Relaxed structures: Mg2HfSiAs4

In Mg2HfSiAs4, one Si atom in 4 was replaced by Al, Ga or In. All runs used one cell of 32 atoms, in which the atoms and the lattice relaxed.

Al substituting for Si in Mg2HfSiAs4 (I-4), 1 in 4, spin-polarized, relaxed in PBEsol (VASP):
{"group": "I-4", "cell": {"a": 8.337, "c": 23.507}, "sites": [["Al", "2b", 0, 0, 0.5], ["As", "8g", 0.0018, 0.7242, 0.6889], ["As", "8g", 0.0029, 0.7707, 0.9413], ["As", "8g", 0.0058, 0.7662, 0.4365], ["As", "8g", 0.01, 0.2665, 0.1935], ["Hf", "8g", 0.2463, 0.7492, 0.8741], ["Mg", "4e", 0, 0, 0.2547], ["Mg", "4f", 0, 0.5, 0.0015], ["Mg", "8g", 0.2389, 0.7516, 0.126], ["Si", "2a", 0, 0, 0], ["Si", "2c", 0, 0.5, 0.25], ["Si", "2d", 0, 0.5, 0.75]]}

Ga substituting for Si in Mg2HfSiAs4 (I-4), 1 in 4, spin-polarized, relaxed in PBEsol (VASP):
{"group": "I-4", "cell": {"a": 8.326, "c": 23.561}, "sites": [["As", "8g", 0.0017, 0.7245, 0.6892], ["As", "8g", 0.0039, 0.7708, 0.9413], ["As", "8g", 0.0046, 0.7662, 0.4366], ["As", "8g", 0.0098, 0.267, 0.1932], ["Ga", "2b", 0, 0, 0.5], ["Hf", "8g", 0.2469, 0.7488, 0.874], ["Mg", "4e", 0, 0, 0.2543], ["Mg", "4f", 0, 0.5, 0.001], ["Mg", "8g", 0.2395, 0.753, 0.1261], ["Si", "2a", 0, 0, 0], ["Si", "2c", 0, 0.5, 0.25], ["Si", "2d", 0, 0.5, 0.75]]}

In substituting for Si in Mg2HfSiAs4 (I-4), 1 in 4, spin-polarized, relaxed in PBEsol (VASP):
{"group": "I-4", "cell": {"a": 8.357, "c": 23.648}, "sites": [["As", "8g", 0.0003, 0.2498, 0.4324], ["As", "8g", 0.0039, 0.7215, 0.6881], ["As", "8g", 0.0065, 0.7727, 0.941], ["As", "8g", 0.0139, 0.2633, 0.1956], ["Hf", "8g", 0.2469, 0.7495, 0.873], ["In", "2b", 0, 0, 0.5], ["Mg", "4e", 0, 0, 0.2578], ["Mg", "4f", 0, 0.5, 0.5014], ["Mg", "8g", 0.2326, 0.761, 0.1281], ["Si", "2a", 0, 0, 0], ["Si", "2c", 0, 0.5, 0.25], ["Si", "2d", 0, 0.5, 0.75]]}
